Relaxed structures: HfZr5C3N3

Biaxial strain was applied to HfZr5C3N3 in the (001) plane. Positive strain is tensile. Indices refer to the conventional cell of the ordered crystal (Cm). The atoms and the rest of the lattice relaxed, so that the only stress is the imposed one.

HfZr5C3N3 (Cm), relaxed in r2SCAN (VASP):
{"group": "Cm", "cell": {"a": 12.4, "b": 3.228, "c": 7.871, "beta": 108.0}, "sites": [["C", "2a", 0.001, 0.5, 0.5039], ["C", "2a", 0.0013, 0, 0.9984], ["C", "2a", 0.1685, 0.5, 0.3359], ["Hf", "2a", 0.1372, 0.5, 0.0304], ["N", "2a", 0.168, 0, 0.836], ["N", "2a", 0.3294, 0.5, 0.1589], ["N", "2a", 0.3308, 0, 0.6664], ["Zr", "2a", 0.0269, 0, 0.3043], ["Zr", "2a", 0.1961, 0.5, 0.6412], ["Zr", "2a", 0.3044, 0, 0.3619], ["Zr", "2a", 0.3624, 0, 0.9693], ["Zr", "2a", 0.4742, 0.5, 0.6935]]}

HfZr5C3N3 (Cm), relaxed in PBEsol (VASP):
{"group": "Cm", "cell": {"a": 12.283, "b": 3.207, "c": 7.807, "beta": 107.78}, "sites": [["C", "2a", 0.0011, 0, 0.9983], ["C", "2a", 0.0015, 0.5, 0.5033], ["C", "2a", 0.1679, 0.5, 0.3362], ["Hf", "2a", 0.1375, 0.5, 0.0299], ["N", "2a", 0.1676, 0, 0.8357], ["N", "2a", 0.3297, 0.5, 0.1598], ["N", "2a", 0.3314, 0, 0.6661], ["Zr", "2a", 0.0266, 0, 0.3038], ["Zr", "2a", 0.1964, 0.5, 0.6421], ["Zr", "2a", 0.3047, 0, 0.3618], ["Zr", "2a", 0.3618, 0, 0.9694], ["Zr", "2a", 0.4738, 0.5, 0.6937]]}

HfZr5C3N3 (Cm), -1.2% biaxial strain in the (001) plane, relaxed in r2SCAN (VASP):
{"group": "Cm", "cell": {"a": 12.252, "b": 3.189, "c": 7.929, "beta": 107.82}, "sites": [["C", "2a", 0.0011, 0.5, 0.5039], ["C", "2a", 0.0013, 0, 0.9985], ["C", "2a", 0.1682, 0.5, 0.3362], ["Hf", "2a", 0.1375, 0.5, 0.0304], ["N", "2a", 0.1677, 0, 0.8356], ["N", "2a", 0.3296, 0.5, 0.1595], ["N", "2a", 0.331, 0, 0.6662], ["Zr", "2a", 0.0265, 0, 0.3042], ["Zr", "2a", 0.1965, 0.5, 0.6413], ["Zr", "2a", 0.3044, 0, 0.3616], ["Zr", "2a", 0.3621, 0, 0.9691], ["Zr", "2a", 0.4741, 0.5, 0.6936]]}

HfZr5C3N3 (Cm), -1.2% biaxial strain in the (001) plane, relaxed in PBEsol (VASP):
{"group": "Cm", "cell": {"a": 12.136, "b": 3.169, "c": 7.859, "beta": 107.53}, "sites": [["C", "2a", 0.001, 0, 0.9984], ["C", "2a", 0.0017, 0.5, 0.5032], ["C", "2a", 0.1677, 0.5, 0.3365], ["Hf", "2a", 0.1378, 0.5, 0.03], ["N", "2a", 0.1674, 0, 0.8354], ["N", "2a", 0.3298, 0.5, 0.1603], ["N", "2a", 0.3316, 0, 0.6659], ["Zr", "2a", 0.0261, 0, 0.3035], ["Zr", "2a", 0.1968, 0.5, 0.642], ["Zr", "2a", 0.3049, 0, 0.3616], ["Zr", "2a", 0.3615, 0, 0.9692], ["Zr", "2a", 0.4739, 0.5, 0.6939]]}

HfZr5C3N3 (Cm), -2.4% biaxial strain in the (001) plane, relaxed in r2SCAN (VASP):
{"group": "Cm", "cell": {"a": 12.103, "b": 3.15, "c": 7.987, "beta": 107.61}, "sites": [["C", "2a", 0.0013, 0.5, 0.5039], ["C", "2a", 0.0013, 0, 0.9986], ["C", "2a", 0.168, 0.5, 0.3366], ["Hf", "2a", 0.1378, 0.5, 0.0303], ["N", "2a", 0.1674, 0, 0.8352], ["N", "2a", 0.3297, 0.5, 0.16], ["N", "2a", 0.3312, 0, 0.666], ["Zr", "2a", 0.0262, 0, 0.3041], ["Zr", "2a", 0.1968, 0.5, 0.6414], ["Zr", "2a", 0.3045, 0, 0.3613], ["Zr", "2a", 0.3618, 0, 0.9691], ["Zr", "2a", 0.474, 0.5, 0.6937]]}

HfZr5C3N3 (Cm), -2.4% biaxial strain in the (001) plane, relaxed in PBEsol (VASP):
{"group": "Cm", "cell": {"a": 11.988, "b": 3.13, "c": 7.912, "beta": 107.24}, "sites": [["C", "2a", 0.0009, 0, 0.9986], ["C", "2a", 0.0019, 0.5, 0.5031], ["C", "2a", 0.1675, 0.5, 0.3369], ["Hf", "2a", 0.138, 0.5, 0.03], ["N", "2a", 0.1671, 0, 0.8351], ["N", "2a", 0.3298, 0.5, 0.1608], ["N", "2a", 0.3318, 0, 0.6656], ["Zr", "2a", 0.0257, 0, 0.3032], ["Zr", "2a", 0.197, 0.5, 0.642], ["Zr", "2a", 0.3051, 0, 0.3615], ["Zr", "2a", 0.3612, 0, 0.9691], ["Zr", "2a", 0.4739, 0.5, 0.6942]]}

HfZr5C3N3 (Cm), -3.6% biaxial strain in the (001) plane, relaxed in r2SCAN (VASP):
{"group": "Cm", "cell": {"a": 11.955, "b": 3.112, "c": 8.046, "beta": 107.36}, "sites": [["C", "2a", 0.0013, 0, 0.9988], ["C", "2a", 0.0014, 0.5, 0.5039], ["C", "2a", 0.1679, 0.5, 0.337], ["Hf", "2a", 0.138, 0.5, 0.0301], ["N", "2a", 0.1671, 0, 0.8348], ["N", "2a", 0.3298, 0.5, 0.1604], ["N", "2a", 0.3314, 0, 0.6657], ["Zr", "2a", 0.0258, 0, 0.304], ["Zr", "2a", 0.197, 0.5, 0.6415], ["Zr", "2a", 0.3047, 0, 0.3611], ["Zr", "2a", 0.3615, 0, 0.969], ["Zr", "2a", 0.4741, 0.5, 0.6938]]}

HfZr5C3N3 (Cm), -3.6% biaxial strain in the (001) plane, relaxed in PBEsol (VASP):
{"group": "Cm", "cell": {"a": 11.841, "b": 3.092, "c": 7.966, "beta": 106.92}, "sites": [["C", "2a", 0.0009, 0, 0.9988], ["C", "2a", 0.0022, 0.5, 0.503], ["C", "2a", 0.1674, 0.5, 0.3373], ["Hf", "2a", 0.1383, 0.5, 0.03], ["N", "2a", 0.1668, 0, 0.8347], ["N", "2a", 0.3299, 0.5, 0.1611], ["N", "2a", 0.3321, 0, 0.6652], ["Zr", "2a", 0.0252, 0, 0.3029], ["Zr", "2a", 0.1972, 0.5, 0.6421], ["Zr", "2a", 0.3053, 0, 0.3614], ["Zr", "2a", 0.3608, 0, 0.9689], ["Zr", "2a", 0.4741, 0.5, 0.6945]]}

HfZr5C3N3 (Cm), -3.6% biaxial strain in the (001) plane, other dimensions held, relaxed in r2SCAN (VASP):
{"group": "Cm", "cell": {"a": 11.954, "b": 3.112, "c": 7.844, "beta": 107.4}, "sites": [["C", "2a", 0.0012, 0, 0.9986], ["C", "2a", 0.0015, 0.5, 0.5036], ["C", "2a", 0.1679, 0.5, 0.3366], ["Hf", "2a", 0.138, 0.5, 0.0303], ["N", "2a", 0.1673, 0, 0.8354], ["N", "2a", 0.3298, 0.5, 0.1602], ["N", "2a", 0.3314, 0, 0.6657], ["Zr", "2a", 0.026, 0, 0.3034], ["Zr", "2a", 0.1965, 0.5, 0.6415], ["Zr", "2a", 0.305, 0, 0.3616], ["Zr", "2a", 0.3616, 0, 0.9689], ["Zr", "2a", 0.4738, 0.5, 0.6941]]}

HfZr5C3N3 (Cm), -3.6% biaxial strain in the (001) plane, other dimensions held, relaxed in PBEsol (VASP):
{"group": "Cm", "cell": {"a": 11.841, "b": 3.092, "c": 7.781, "beta": 107.18}, "sites": [["C", "2a", 0.0008, 0, 0.9985], ["C", "2a", 0.0022, 0.5, 0.5029], ["C", "2a", 0.1674, 0.5, 0.3369], ["Hf", "2a", 0.1382, 0.5, 0.0301], ["N", "2a", 0.167, 0, 0.8352], ["N", "2a", 0.3299, 0.5, 0.161], ["N", "2a", 0.3321, 0, 0.6654], ["Zr", "2a", 0.0255, 0, 0.3026], ["Zr", "2a", 0.1968, 0.5, 0.6422], ["Zr", "2a", 0.3054, 0, 0.3617], ["Zr", "2a", 0.3609, 0, 0.9689], ["Zr", "2a", 0.4738, 0.5, 0.6946]]}
